Hexagonal Mn6InSn from first principles

This crystal was built from Mn6GaSn (P-6m2; itself made from Mn3Ga by substitution) by replacing Ga by In.

Structure relaxed by PBE in the program VASP. Also run on that structure: SCAN (VASP) and LDA (GPAW). Relaxed separately: the machine-learned potential PET-OMat-S.

Computing times, on virtual CPUs of a shared server
Method | k-points | One run
PBE (VASP) | 8×8×9 | not given
LDA (GPAW) | 8×8×9 | 2.8 min on 8 CPUs
SCAN (VASP) | 8×8×9 | not given
PET-OMat-S | n/a | under 1 s on 1 CPU
One run is the wall time to compute the 8-atom cell from scratch, at fixed geometry with those k-points, plus any analysis of its bands, orbitals and charges, which differs between methods.

The density of states is a broadened average over interpolated bands, and can be 20% or more from the value at the Fermi level itself. The formation energy's elemental references include antiferromagnetic fcc Mn. Bulk Mn6InSn was computed with parallel spins. At its relaxed geometry under PBE, one antiparallel start ends about 45 meV per magnetic atom lower, so the moment, gap and stability given are not the ground state's.

The crystal is hexagonal (P-6m2). Its primitive cell in extended XYZ format, in Å:
8
Lattice="5.4796 0 0 -2.7398 4.7455 0 0 0 4.3033" pbc="T T T"
Mn 0 1.419 2.152
Mn 1.511 4.036 2.152
Mn -1.511 4.036 2.152
Mn 2.74 3.326 0
Mn 1.229 0.71 0
Mn 4.25 0.71 0
In 2.74 1.582 2.152
Sn 0 3.164 0

Property | Method and value
Formation energy (eV/atom) | PBE gives 0.198, PET-OMat-S gives 0.153
Spin moment per atom (μB) | PBE gives 1.35, SCAN gives 2.37, LDA gives 1.09
Volume per atom (Å³) | PBE gives 13.99, PET-OMat-S gives 14.09
Bulk modulus (GPa) | PET-OMat-S gives 108
Density of states at E_F (states/eV per atom) | PBE gives 1.09, SCAN gives 0.79, LDA gives 1.63

It has no band gap in PBE, and the states at the Fermi level are mainly Mn d.

At 0 K, PET-OMat-S finds no imaginary vibration in a supercell of 64 atoms. In PBE it is unstable against its elements.